Sn2Pb2SSe3 (R3m)

This crystal was modelled from Sn2Ge2SSe3 (R3m; itself made from GeSe by substitution) by replacing Ge by Pb.

Structure relaxed by r2SCAN in our DFT code. Relaxed separately: the hybrid HSE06 (our DFT code) and PBEsol (our DFT code).

Computing times, on virtual CPUs of a shared AMD EPYC server
Method | k-points | One run
r2SCAN (our DFT code) | 7×7×7 | 1.9 min on 1 CPU
PBEsol (our DFT code) | 7×7×7 | 69 s on 1 CPU
revTPSS (VASP) | 7×7×7 | not given
TASK (VASP) | 7×7×7 | not given
HSEsol (our DFT code) | 7×7×7 | 76 s on 12 CPUs
HSE06 (our DFT code) | 7×7×7 | 51 s on 12 CPUs
One run is the wall time to compute the 8-atom cell from scratch, at fixed geometry with those k-points, plus any analysis of its bands, orbitals and charges, which differs between methods.

Spin-orbit coupling is left out of the properties listed below, though the crystal holds Pb. The formation energy's elemental references include the S8 molecule.

Property | r2SCAN | HSE06 | PBEsol
Band gap (eV) | 0.28 | 0.39 | n/a
Formation energy (eV/atom) | −0.542 | −0.486 | −0.496
Volume per atom (Å³) | 27.77 | 27.76 | 26.64
Harmonic-mean electron mass (m_e) | n/a | 0.191 | n/a
Harmonic-mean hole mass (m_e) | n/a | 0.13 | n/a

The r2SCAN gap is so narrow that the bands may be crossed or inverted. TASK in the program VASP disagrees on the band gap, giving 0.79 eV.

The polar vibrations of monochalcogenides of Ge, Sn or Pb are sensitive to the pseudopotential, the basis and, with a narrow gap or none, the k-mesh. Under one functional, two programs can differ on them by tens of cm⁻¹, and even on whether the cell is stable, so a difference between methods needn't come from the functional. At 0 K, r2SCAN finds a vibration that is very soft or unstable, though PBEsol finds no imaginary vibration at the zone centre.

The crystal is trigonal (R3m). Its primitive cell in POSCAR format:
Sn2Pb2SSe3
1.0
2.1355 3.6988 0
2.1355 -3.6988 0
-2.1355 1.2329 -14.0646
S Pb Se Sn
1 2 3 2
Direct
0.1205 0.2409 0.3614
0.4984 0.9967 0.4951
0.2522 0.5044 0.7565
0.3748 0.7497 0.1245
0.8718 0.7437 0.6155
0.6259 0.2517 0.8776
0.0036 0.0071 0.0107
0.7529 0.5057 0.2586